Relaxed structures: MnAl

In MnAl, every Mn atom was replaced by Cr or Re. Each began in the structure of MnAl, and the atoms and the lattice relaxed within its symmetry.

MnAl (Pm-3m), spin-polarized, relaxed in r2SCAN (VASP):
{"group": "Pm-3m", "cell": {"a": 3.036}, "sites": [["Al", "1b", 0.5, 0.5, 0.5], ["Mn", "1a", 0, 0, 0]]}

MnAl (Pm-3m), spin-polarized, relaxed in LAK (VASP):
{"group": "Pm-3m", "cell": {"a": 3.066}, "sites": [["Al", "1b", 0.5, 0.5, 0.5], ["Mn", "1a", 0, 0, 0]]}

MnAl (Pm-3m), spin-polarized, relaxed in OFR2 (VASP):
{"group": "Pm-3m", "cell": {"a": 2.916}, "sites": [["Al", "1b", 0.5, 0.5, 0.5], ["Mn", "1a", 0, 0, 0]]}

MnAl (Pm-3m), spin-polarized, relaxed in HSE06 (VASP):
{"group": "Pm-3m", "cell": {"a": 3.104}, "sites": [["Al", "1b", 0.5, 0.5, 0.5], ["Mn", "1a", 0, 0, 0]]}

CrAl (Pm-3m), spin-polarized, not the ground state, relaxed in r2SCAN (VASP):
{"group": "Pm-3m", "cell": {"a": 3.032}, "sites": [["Al", "1b", 0.5, 0.5, 0.5], ["Cr", "1a", 0, 0, 0]]}

CrAl (Pm-3m), spin-polarized, not the ground state, relaxed in PBEsol (VASP):
{"group": "Pm-3m", "cell": {"a": 3.003}, "sites": [["Al", "1b", 0.5, 0.5, 0.5], ["Cr", "1a", 0, 0, 0]]}

CrAl (Pm-3m), spin-polarized, not the ground state, relaxed in LAK (VASP):
{"group": "Pm-3m", "cell": {"a": 3.057}, "sites": [["Al", "1b", 0.5, 0.5, 0.5], ["Cr", "1a", 0, 0, 0]]}

CrAl (Pm-3m), spin-polarized, not the ground state, relaxed in OFR2 (VASP):
{"group": "Pm-3m", "cell": {"a": 3.011}, "sites": [["Al", "1b", 0.5, 0.5, 0.5], ["Cr", "1a", 0, 0, 0]]}

ReAl (Pm-3m), unstable to distortion according to a learned potential, relaxed in r2SCAN (VASP):
{"group": "Pm-3m", "cell": {"a": 3.041}, "sites": [["Al", "1b", 0.5, 0.5, 0.5], ["Re", "1a", 0, 0, 0]]}

ReAl (Pm-3m), unstable to distortion according to a learned potential, relaxed in PBEsol (VASP):
{"group": "Pm-3m", "cell": {"a": 3.038}, "sites": [["Al", "1b", 0.5, 0.5, 0.5], ["Re", "1a", 0, 0, 0]]}

ReAl (Pm-3m), unstable to distortion according to a learned potential, relaxed in LDA (GPAW):
{"group": "Pm-3m", "cell": {"a": 3.015}, "sites": [["Al", "1b", 0.5, 0.5, 0.5], ["Re", "1a", 0, 0, 0]]}

ReAl (Pm-3m), unstable to distortion according to a learned potential, relaxed in LAK (VASP):
{"group": "Pm-3m", "cell": {"a": 3.055}, "sites": [["Al", "1b", 0.5, 0.5, 0.5], ["Re", "1a", 0, 0, 0]]}

ReAl (Pm-3m), unstable to distortion according to a learned potential, relaxed in OFR2 (VASP):
{"group": "Pm-3m", "cell": {"a": 3.035}, "sites": [["Al", "1b", 0.5, 0.5, 0.5], ["Re", "1a", 0, 0, 0]]}

ReAl (Pm-3m), held on the lattice of MnAl, relaxed in r2SCAN (VASP):
{"group": "Pm-3m", "cell": {"a": 3.036}, "sites": [["Al", "1b", 0.5, 0.5, 0.5], ["Re", "1a", 0, 0, 0]]}

ReAl (Pm-3m), held on the lattice of MnAl, relaxed in PBEsol (VASP):
{"group": "Pm-3m", "cell": {"a": 2.914}, "sites": [["Al", "1b", 0.5, 0.5, 0.5], ["Re", "1a", 0, 0, 0]]}

ReAl (Pm-3m), held on the lattice of MnAl, relaxed in LAK (VASP):
{"group": "Pm-3m", "cell": {"a": 3.066}, "sites": [["Al", "1b", 0.5, 0.5, 0.5], ["Re", "1a", 0, 0, 0]]}

ReAl (Pm-3m), held on the lattice of MnAl, relaxed in OFR2 (VASP):
{"group": "Pm-3m", "cell": {"a": 2.916}, "sites": [["Al", "1b", 0.5, 0.5, 0.5], ["Re", "1a", 0, 0, 0]]}
